Relaxed structures: TiGeSi

Films of TiGeSi with (100) faces were cut to different thicknesses. Each has the bulk's composition, and bare surfaces. Indices refer to the conventional cell of the ordered crystal (C2/c). The in-plane lattice was held at the bulk's, and all atoms relaxed.

The (100) surface of TiGeSi (C2/c), 4.2 Å film, relaxed in PBEsol:
12
Lattice="4.9472 0 0 0 8.3623 0 0 0 15.123" pbc="T T F"
Ge 4.928 1.52 6.106
Ge 2.454 6.843 6.106
Si 3.318 3.35 6.646
Si 0.845 5.012 6.646
Ti 2.372 0.987 6.88
Ti 4.845 7.375 6.88
Ti 1.218 3.194 8.243
Ti 3.692 5.168 8.243
Si 0.271 0.831 8.477
Si 2.745 7.532 8.477
Ge 3.609 2.661 9.017
Ge 1.135 5.701 9.017

The (100) surface of TiGeSi (C2/c), 6.4 Å film, relaxed in PBEsol:
18
Lattice="4.9472 0 0 0 8.3623 0 0 0 17.246" pbc="T T F"
Ge 4.94 1.665 6.374
Ge 2.467 6.697 6.374
Ti 2.441 1.023 6.577
Si 2.689 3.712 6.604
Si 0.215 4.65 6.604
Ti 4.914 7.34 6.577
Si 1.156 0.333 8.623
Ge 3.63 2.368 8.623
Ti 1.156 3.102 8.623
Ti 3.63 5.26 8.623
Ge 1.156 5.995 8.623
Si 3.63 8.029 8.623
Si 4.571 3.712 10.642
Si 2.097 4.65 10.642
Ti 4.819 1.023 10.669
Ti 2.346 7.34 10.669
Ge 2.319 1.665 10.872
Ge 4.793 6.697 10.872

The (100) surface of TiGeSi (C2/c), 8.5 Å film, relaxed in PBEsol:
24
Lattice="4.9472 0 0 0 8.3623 0 0 0 19.369" pbc="T T F"
Ge 4.917 1.593 6.426
Ge 2.444 6.77 6.426
Si 2.723 3.651 6.516
Si 0.25 4.712 6.516
Ti 2.413 1.032 6.629
Ti 4.886 7.331 6.629
Ti 1.165 3.149 8.522
Ti 3.638 5.213 8.522
Ge 3.665 2.4 8.614
Ge 1.191 5.962 8.614
Si 1.057 0.315 8.669
Si 3.531 8.047 8.669
Si 4.925 3.866 10.7
Si 2.452 4.496 10.7
Ti 4.818 1.032 10.847
Ge 2.318 1.781 10.755
Ge 4.792 6.581 10.755
Ti 2.344 7.33 10.847
Ti 3.57 3.15 12.74
Ti 1.096 5.213 12.74
Si 3.259 0.531 12.853
Ge 1.065 2.589 12.943
Ge 3.539 5.774 12.943
Si 0.786 7.832 12.853

The (100) surface of TiGeSi (C2/c), 10.6 Å film, relaxed in PBEsol:
30
Lattice="4.9472 0 0 0 8.3623 0 0 0 21.4919" pbc="T T F"
Ge 0.016 1.619 6.406
Ge 2.49 6.743 6.406
Ti 2.459 1.033 6.601
Si 2.7 3.678 6.562
Si 0.226 4.684 6.562
Ti 4.933 7.329 6.601
Si 1.117 0.317 8.631
Ge 3.664 2.412 8.624
Ti 1.157 3.133 8.581
Ti 3.63 5.23 8.581
Ge 1.191 5.95 8.624
Si 3.591 8.045 8.631
Ti 4.826 1.032 10.746
Ge 2.353 1.757 10.746
Si 4.826 3.869 10.746
Si 2.353 4.494 10.746
Ge 4.826 6.605 10.746
Ti 2.353 7.33 10.746
Si 3.588 0.317 12.861
Ge 1.041 2.412 12.868
Ti 3.549 3.133 12.911
Ti 1.075 5.23 12.911
Ge 3.515 5.95 12.868
Si 1.115 8.045 12.861
Ti 2.246 1.033 14.891
Si 2.006 3.678 14.93
Si 4.479 4.684 14.93
Ti 4.72 7.329 14.891
Ge 4.689 1.619 15.086
Ge 2.216 6.743 15.086
